Relaxed structures: WS2

In a sheet of WS2, one S atom in 24 was replaced by As, Br or Te. All runs used one cell of 36 atoms, in which the atoms and the in-plane lattice relaxed.

As substituting for S in a sheet of WS2, 1 in 24, relaxed in PBEsol:
36
Lattice="0 10.9033 0 -9.4426 -5.4517 0 0 0 16.1452" pbc="T T F"
As 0 1.817 6.267
S -6.297 -3.636 6.513
S -7.871 -0.91 6.513
S -4.723 -0.909 6.514
S -1.574 -0.906 6.513
S -6.295 1.817 6.511
S -3.145 1.816 6.513
S -7.869 4.546 6.513
S -4.72 4.542 6.514
S -1.571 4.542 6.513
S -3.148 7.269 6.511
S 0 7.271 6.514
W -7.872 -4.541 8.077
W -6.297 -1.819 8.08
W -7.867 0.909 8.081
W -4.723 0.91 8.081
W -1.57 0.911 8.077
W -6.295 3.632 8.081
W -3.145 3.633 8.08
W 0 3.63 8.077
W -4.72 6.362 8.081
W -1.576 6.361 8.081
W -3.147 9.084 8.081
W 0 9.089 8.08
S -6.293 -3.634 9.648
S -7.867 -0.907 9.648
S -4.723 -0.91 9.645
S -6.295 1.817 9.65
S -3.15 1.818 9.648
S 0 1.817 9.632
S -7.868 4.541 9.648
S -4.719 4.542 9.645
S -1.575 4.545 9.648
S -3.148 7.269 9.65
S 0 7.271 9.645
S -1.574 9.992 9.648

Br substituting for S in a sheet of WS2, 1 in 24, relaxed in PBEsol:
36
Lattice="0 10.9024 0 -9.4417 -5.4512 0 0 0 16.1452" pbc="T T F"
Br 0 1.817 6.215
S -7.859 -0.882 6.503
S -4.733 -0.916 6.527
S -6.294 1.817 6.52
S -3.174 1.812 6.503
S -7.85 4.522 6.503
S -4.708 4.535 6.527
S -1.583 4.569 6.503
S -6.267 7.263 6.503
S -3.147 7.268 6.52
S 0 7.283 6.527
S -1.592 9.973 6.503
W -6.318 -1.831 8.082
W -3.146 -1.817 8.088
W -7.868 0.908 8.088
W -4.72 0.909 8.088
W -1.618 0.883 8.071
W -6.295 3.634 8.088
W -3.123 3.62 8.082
W 0 3.685 8.071
W -7.824 6.334 8.071
W -4.722 6.36 8.088
W -1.574 6.359 8.088
W 0 9.113 8.082
S -4.734 -0.916 9.65
S 0 1.817 9.572
S -4.708 4.535 9.65
S 0 7.283 9.65
S -7.882 -0.906 9.657
S -1.583 -0.898 9.657
S -6.294 1.817 9.659
S -3.143 1.804 9.657
S -1.56 4.545 9.657
S -7.859 4.553 9.657
S -6.299 7.255 9.657
S -3.147 7.268 9.659

Te substituting for S in a sheet of WS2, 1 in 24, relaxed in PBEsol:
36
Lattice="0 10.9354 0 -9.4703 -5.4677 0 0 0 16.1452" pbc="T T F"
Te 0 1.823 6.079
S -7.868 -0.876 6.518
S -4.731 -0.909 6.533
S -6.314 1.823 6.539
S -3.2 1.826 6.518
S -7.873 4.518 6.518
S -4.739 4.559 6.533
S -1.603 4.592 6.518
S -6.271 7.294 6.518
S -3.157 7.29 6.539
S 0 7.285 6.533
S -1.597 9.985 6.518
W -1.609 0.894 8.05
W 0 3.68 8.05
W -7.862 6.361 8.05
W -6.311 -1.821 8.084
W -7.89 0.919 8.102
W -4.743 0.909 8.102
W -6.308 3.639 8.102
W -3.16 3.647 8.084
W -4.727 6.377 8.102
W -1.58 6.387 8.102
W -3.163 9.107 8.102
W 0 9.109 8.084
S -6.323 -3.647 9.644
S -7.898 -0.919 9.644
S -1.575 -0.902 9.644
S -3.147 1.821 9.644
S 0 1.823 9.556
S -1.572 4.549 9.644
S -7.895 4.566 9.644
S -4.743 -0.916 9.663
S -6.314 1.823 9.671
S -4.727 4.552 9.663
S -3.157 7.29 9.671
S 0 7.3 9.663
